Relaxed structures: Li2InSn

Hydrostatic pressure was applied to Li2InSn. The atoms and the lattice relaxed at each pressure.

Li2InSn (Fm-3m), unstable to distortion according to a learned potential, relaxed in AM05 (Quantum ESPRESSO):
{"group": "Fm-3m", "cell": {"a": 6.751}, "sites": [["In", "4b", 0, 0, 0.5], ["Li", "8c", 0.25, 0.25, 0.25], ["Sn", "4a", 0, 0, 0]]}

Li2InSn (Fm-3m), unstable to distortion according to a learned potential, relaxed in LDA (SIESTA):
{"group": "Fm-3m", "cell": {"a": 6.646}, "sites": [["In", "4b", 0, 0, 0.5], ["Li", "8c", 0.25, 0.25, 0.25], ["Sn", "4a", 0, 0, 0]]}

Li2InSn (Fm-3m), at 2 GPa, relaxed in PBEsol (VASP):
{"group": "Fm-3m", "cell": {"a": 6.627}, "sites": [["In", "4b", 0, 0, 0.5], ["Li", "8c", 0.25, 0.25, 0.25], ["Sn", "4a", 0, 0, 0]]}

Li2InSn (Fm-3m), at 2 GPa, relaxed in r2SCAN (VASP):
{"group": "Fm-3m", "cell": {"a": 6.674}, "sites": [["In", "4b", 0, 0, 0.5], ["Li", "8c", 0.25, 0.25, 0.25], ["Sn", "4a", 0, 0, 0]]}

Li2InSn (Fm-3m), at 4 GPa, relaxed in PBEsol (VASP):
{"group": "Fm-3m", "cell": {"a": 6.542}, "sites": [["In", "4b", 0, 0, 0.5], ["Li", "8c", 0.25, 0.25, 0.25], ["Sn", "4a", 0, 0, 0]]}

Li2InSn (Fm-3m), at 4 GPa, relaxed in r2SCAN (VASP):
{"group": "Fm-3m", "cell": {"a": 6.586}, "sites": [["In", "4b", 0, 0, 0.5], ["Li", "8c", 0.25, 0.25, 0.25], ["Sn", "4a", 0, 0, 0]]}

Li2InSn (Fm-3m), at 4 GPa, relaxed in LDA (SIESTA):
{"group": "Fm-3m", "cell": {"a": 6.484}, "sites": [["In", "4b", 0, 0, 0.5], ["Li", "8c", 0.25, 0.25, 0.25], ["Sn", "4a", 0, 0, 0]]}

Li2InSn (Fm-3m), at 6 GPa, relaxed in PBEsol (VASP):
{"group": "Fm-3m", "cell": {"a": 6.471}, "sites": [["In", "4b", 0, 0, 0.5], ["Li", "8c", 0.25, 0.25, 0.25], ["Sn", "4a", 0, 0, 0]]}

Li2InSn (Fm-3m), at 6 GPa, relaxed in r2SCAN (VASP):
{"group": "Fm-3m", "cell": {"a": 6.518}, "sites": [["In", "4b", 0, 0, 0.5], ["Li", "8c", 0.25, 0.25, 0.25], ["Sn", "4a", 0, 0, 0]]}

Li2InSn (Fm-3m), at 6 GPa, relaxed in LDA (SIESTA):
{"group": "Fm-3m", "cell": {"a": 6.419}, "sites": [["In", "4b", 0, 0, 0.5], ["Li", "8c", 0.25, 0.25, 0.25], ["Sn", "4a", 0, 0, 0]]}

Li2InSn (Fm-3m), at 8 GPa, relaxed in PBEsol (VASP):
{"group": "Fm-3m", "cell": {"a": 6.408}, "sites": [["In", "4b", 0, 0, 0.5], ["Li", "8c", 0.25, 0.25, 0.25], ["Sn", "4a", 0, 0, 0]]}

Li2InSn (Fm-3m), at 8 GPa, relaxed in AM05 (Quantum ESPRESSO):
{"group": "Fm-3m", "cell": {"a": 6.421}, "sites": [["In", "4b", 0, 0, 0.5], ["Li", "8c", 0.25, 0.25, 0.25], ["Sn", "4a", 0, 0, 0]]}

Li2InSn (Fm-3m), at 8 GPa, relaxed in r2SCAN (VASP):
{"group": "Fm-3m", "cell": {"a": 6.448}, "sites": [["In", "4b", 0, 0, 0.5], ["Li", "8c", 0.25, 0.25, 0.25], ["Sn", "4a", 0, 0, 0]]}

Li2InSn (Fm-3m), at 8 GPa, relaxed in LDA (SIESTA):
{"group": "Fm-3m", "cell": {"a": 6.363}, "sites": [["In", "4b", 0, 0, 0.5], ["Li", "8c", 0.25, 0.25, 0.25], ["Sn", "4a", 0, 0, 0]]}
